Crystal record: ScY2AlN4 (I-4)

ScY2AlN4 was derived from ScIn2AlN4 (I-4; itself made from InAlN2 by substitution) by replacing In by Y.

Quantum ESPRESSO relaxed the cell in PBEsol, with GBRV 1.5 ultrasoft PBEsol pseudopotentials, cutoffs of 50 Ry for the orbitals and 400 Ry for the density, and Gaussian smearing of 0.02 eV. That geometry also served for the hybrid HSE06 (VASP).

Computing times, on virtual CPUs of a shared Intel Xeon server
Method | k-points | One run
PBEsol (Quantum ESPRESSO) | 7×7×7 | 4.1 min on 2 CPUs
r2SCAN (VASP) | 7×7×7 | not given
TASK (VASP) | 7×7×7 | not given
M06-HF (VASP) | 4×4×4 | not given
HSE06 (VASP) | 4×4×4 | not given
One run is the wall time to compute the 8-atom cell from scratch, at fixed geometry with those k-points, plus any analysis of its bands, orbitals and charges, which differs between methods.

A mobility here is the drift mobility that phonons alone allow, with no impurities, defects or alloy disorder; a Hall mobility can be 0.6 to 2 times that. It is from the Boltzmann equation at its own method's geometry, with bands fitted to a separate HSE06 run and spin–orbit coupling added. The phonons and couplings are PBEsol's, as the program for them takes no meta-GGA. The phonons are adjusted to match the speeds of sound and zone-centre vibrations of that method, and PBEsol's permittivity is lowered by a rule tuned to measured ones. In tests with r2SCAN the mobility was 0.7 to 1.2 times the highest measured one for the purest crystals (Si, Ge, GaAs and InP). Across 33 crystals this ratio was typically 1.3, as it was with PBEsol, and between 0.8 and 5 in four cases out of five. A change of under about 10% can be numerical. For electrons, two kinds of valley lie so close in energy that HSE06's usual error could change the mobility greatly.

The crystal is tetragonal (I-4). Its primitive cell in extended XYZ format, in Å:
8
Lattice="-2.4844 2.4844 4.799 2.4844 -2.4844 4.799 2.4844 2.4844 -4.799" pbc="T T T"
N -1.312 1.44 3.655
N 3.796 1.044 -1.144
N 1.044 1.173 1.144
N 1.44 1.312 5.943
Al 0 0 0
Sc 0 2.484 2.399
Y 2.484 0 2.399
Y 0 0 4.799

Band gap (eV): PBEsol gives 2.11, HSE06 gives 3.32
Formation energy (eV/atom): PBEsol gives −1.494
Volume per atom (Å³): PBEsol gives 14.81
Electron mobility at 300 K (mean over directions), in cm²/(V s): PBEsol gives 17

In PBEsol the gap is nearly direct; the valence edge is mainly N p. M06-HF typically makes a semiconductor's gap 4.5 eV too wide. The hybrid M06-HF in the program VASP disagrees on the band gap, giving 8.47 eV.

At 0 K, PBEsol finds no imaginary vibration at the zone centre, though the machine-learned potential MACE-MPA-0 finds it unstable, with imaginary vibration in a supercell of 64 atoms (down to 29i cm⁻¹).